Relaxed structures: ZrVB4

In ZrVB4, one Zr atom in 4 was replaced by Y, Nb or Hf. All runs used one cell of 24 atoms, in which the atoms and the lattice relaxed.

ZrVB4 (P6/mmm), relaxed in r2SCAN (VASP):
{"group": "P6/mmm", "cell": {"a": 3.078, "c": 6.582}, "sites": [["B", "4h", "1/3", "2/3", 0.273], ["V", "1b", 0, 0, 0.5], ["Zr", "1a", 0, 0, 0]]}

ZrVB4 (P6/mmm), relaxed in PBEsol (GPAW):
{"group": "P6/mmm", "cell": {"a": 3.071, "c": 6.508}, "sites": [["B", "4h", "1/3", "2/3", 0.2718], ["V", "1b", 0, 0, 0.5], ["Zr", "1a", 0, 0, 0]]}

ZrVB4 (P6/mmm), relaxed in OFR2 (VASP):
{"group": "P6/mmm", "cell": {"a": 3.08, "c": 6.555}, "sites": [["B", "4h", "1/3", "2/3", 0.2729], ["V", "1b", 0, 0, 0.5], ["Zr", "1a", 0, 0, 0]]}

ZrVB4 (P6/mmm), relaxed in HSE06 (our DFT code):
{"group": "P6/mmm", "cell": {"a": 3.069, "c": 6.512}, "sites": [["B", "4h", "1/3", "2/3", 0.2733], ["V", "1b", 0, 0, 0.5], ["Zr", "1a", 0, 0, 0]]}

ZrVB4 (P6/mmm), relaxed in HISS (our DFT code):
{"group": "P6/mmm", "cell": {"a": 3.058, "c": 6.484}, "sites": [["B", "4h", "1/3", "2/3", 0.274], ["V", "1b", 0, 0, 0.5], ["Zr", "1a", 0, 0, 0]]}

Y substituting for Zr in ZrVB4 (P6/mmm), 1 in 4, relaxed in r2SCAN (VASP):
{"group": "P6/mmm", "cell": {"a": 6.166, "c": 6.677}, "sites": [["B", "4h", "1/3", "2/3", 0.2751], ["B", "12o", 0.1674, 0.3349, 0.2767], ["V", "1b", 0, 0, 0.5], ["V", "3g", 0, 0.5, 0.5], ["Y", "1a", 0, 0, 0], ["Zr", "3f", 0, 0.5, 0]]}

Y substituting for Zr in ZrVB4 (P6/mmm), 1 in 4, relaxed in PBEsol (GPAW):
{"group": "P6/mmm", "cell": {"a": 6.149, "c": 6.602}, "sites": [["B", "4h", "1/3", "2/3", 0.2736], ["B", "12o", 0.1674, 0.3348, 0.2755], ["V", "1b", 0, 0, 0.5], ["V", "3g", 0, 0.5, 0.5], ["Y", "1a", 0, 0, 0], ["Zr", "3f", 0, 0.5, 0]]}

Y substituting for Zr in ZrVB4 (P6/mmm), 1 in 4, relaxed in HSE06 (our DFT code):
{"group": "P6/mmm", "cell": {"a": 6.146, "c": 6.606}, "sites": [["B", "4h", "1/3", "2/3", 0.2755], ["B", "12o", 0.1674, 0.3348, 0.277], ["V", "1b", 0, 0, 0.5], ["V", "3g", 0, 0.5, 0.5], ["Y", "1a", 0, 0, 0], ["Zr", "3f", 0, 0.5, 0]]}

Y substituting for Zr in ZrVB4 (P6/mmm), 1 in 4, relaxed in HISS (our DFT code):
{"group": "P6/mmm", "cell": {"a": 6.124, "c": 6.578}, "sites": [["B", "4h", "1/3", "2/3", 0.2762], ["B", "12o", 0.1674, 0.3349, 0.2776], ["V", "1b", 0, 0, 0.5], ["V", "3g", 0, 0.5, 0.5], ["Y", "1a", 0, 0, 0], ["Zr", "3f", 0, 0.5, 0]]}

Nb substituting for Zr in ZrVB4 (P6/mmm), 1 in 4, relaxed in r2SCAN (VASP):
{"group": "P6/mmm", "cell": {"a": 6.142, "c": 6.521}, "sites": [["B", "4h", "1/3", "2/3", 0.2712], ["B", "12o", 0.1661, 0.3322, 0.2706], ["Nb", "1a", 0, 0, 0], ["V", "1b", 0, 0, 0.5], ["V", "3g", 0, 0.5, 0.5], ["Zr", "3f", 0, 0.5, 0]]}

Nb substituting for Zr in ZrVB4 (P6/mmm), 1 in 4, relaxed in PBEsol (GPAW):
{"group": "P6/mmm", "cell": {"a": 6.13, "c": 6.447}, "sites": [["B", "4h", "1/3", "2/3", 0.2704], ["B", "12o", 0.1661, 0.3323, 0.2695], ["Nb", "1a", 0, 0, 0], ["V", "1b", 0, 0, 0.5], ["V", "3g", 0, 0.5, 0.5], ["Zr", "3f", 0, 0.5, 0]]}

Nb substituting for Zr in ZrVB4 (P6/mmm), 1 in 4, relaxed in HSE06 (our DFT code):
{"group": "P6/mmm", "cell": {"a": 6.123, "c": 6.45}, "sites": [["B", "4h", "1/3", "2/3", 0.2716], ["B", "12o", 0.1661, 0.3323, 0.2711], ["Nb", "1a", 0, 0, 0], ["V", "1b", 0, 0, 0.5], ["V", "3g", 0, 0.5, 0.5], ["Zr", "3f", 0, 0.5, 0]]}

Nb substituting for Zr in ZrVB4 (P6/mmm), 1 in 4, relaxed in HISS (our DFT code):
{"group": "P6/mmm", "cell": {"a": 6.1, "c": 6.423}, "sites": [["B", "4h", "1/3", "2/3", 0.272], ["B", "12o", 0.1661, 0.3323, 0.2717], ["Nb", "1a", 0, 0, 0], ["V", "1b", 0, 0, 0.5], ["V", "3g", 0, 0.5, 0.5], ["Zr", "3f", 0, 0.5, 0]]}

Hf substituting for Zr in ZrVB4 (P6/mmm), 1 in 4, relaxed in r2SCAN (VASP):
{"group": "P6/mmm", "cell": {"a": 6.151, "c": 6.559}, "sites": [["B", "4h", "1/3", "2/3", 0.2725], ["B", "12o", 0.1663, 0.3326, 0.2717], ["Hf", "1a", 0, 0, 0], ["V", "1b", 0, 0, 0.5], ["V", "3g", 0, 0.5, 0.5], ["Zr", "3f", 0, 0.5, 0]]}

Hf substituting for Zr in ZrVB4 (P6/mmm), 1 in 4, relaxed in PBEsol (GPAW):
{"group": "P6/mmm", "cell": {"a": 6.138, "c": 6.495}, "sites": [["B", "4h", "1/3", "2/3", 0.2714], ["B", "12o", 0.1664, 0.3329, 0.2711], ["Hf", "1a", 0, 0, 0], ["V", "1b", 0, 0, 0.5], ["V", "3g", 0, 0.5, 0.5], ["Zr", "3f", 0, 0.5, 0]]}

Hf substituting for Zr in ZrVB4 (P6/mmm), 1 in 4, relaxed in OFR2 (VASP):
{"group": "P6/mmm", "cell": {"a": 6.154, "c": 6.534}, "sites": [["B", "4h", "1/3", "2/3", 0.2725], ["B", "12o", 0.1663, 0.3326, 0.2717], ["Hf", "1a", 0, 0, 0], ["V", "1b", 0, 0, 0.5], ["V", "3g", 0, 0.5, 0.5], ["Zr", "3f", 0, 0.5, 0]]}

Hf substituting for Zr in ZrVB4 (P6/mmm), 1 in 4, relaxed in HSE06 (our DFT code):
{"group": "P6/mmm", "cell": {"a": 6.134, "c": 6.497}, "sites": [["B", "4h", "1/3", "2/3", 0.2729], ["B", "12o", 0.1664, 0.3328, 0.2725], ["Hf", "1a", 0, 0, 0], ["V", "1b", 0, 0, 0.5], ["V", "3g", 0, 0.5, 0.5], ["Zr", "3f", 0, 0.5, 0]]}

Hf substituting for Zr in ZrVB4 (P6/mmm), 1 in 4, relaxed in HISS (our DFT code):
{"group": "P6/mmm", "cell": {"a": 6.112, "c": 6.467}, "sites": [["B", "4h", "1/3", "2/3", 0.2736], ["B", "12o", 0.1664, 0.3328, 0.2731], ["Hf", "1a", 0, 0, 0], ["V", "1b", 0, 0, 0.5], ["V", "3g", 0, 0.5, 0.5], ["Zr", "3f", 0, 0.5, 0]]}
